Relaxed structures: Li2ZrMoO6

Hydrostatic pressure was applied to Li2ZrMoO6. The atoms and the lattice relaxed at each pressure.

Li2ZrMoO6 (R3), at 2.5 GPa, relaxed in PBE (VASP):
{"group": "R3", "cell": {"a": 5.177, "c": 13.934}, "sites": [["Li", "3a", 0, 0, 0.2069], ["Li", "3a", 0, 0, 0.722], ["Mo", "3a", 0, 0, 0], ["O", "9b", 0.0159, 0.7132, 0.0971], ["O", "9b", 0.0431, 0.341, 0.6026], ["Zr", "3a", 0, 0, 0.4954]]}

Li2ZrMoO6 (R3), at 5 GPa, relaxed in PBE (VASP):
{"group": "R3", "cell": {"a": 5.138, "c": 13.851}, "sites": [["Li", "3a", 0, 0, 0.2797], ["Li", "3a", 0, 0, 0.7923], ["Mo", "3a", 0, 0, 0.9997], ["O", "9b", 0.0064, 0.3721, 0.7307], ["O", "9b", 0.0434, 0.6782, 0.5694], ["Zr", "3a", 0, 0, 0.5045]]}

Li2ZrMoO6 (R3), at 7.5 GPa, relaxed in PBE (VASP):
{"group": "R3", "cell": {"a": 5.102, "c": 13.777}, "sites": [["Li", "3a", 0, 0, 0.2815], ["Li", "3a", 0, 0, 0.7919], ["Mo", "3a", 0, 0, 0.9994], ["O", "9b", 0.005, 0.3682, 0.7305], ["O", "9b", 0.0406, 0.6741, 0.5691], ["Zr", "3a", 0, 0, 0.5045]]}
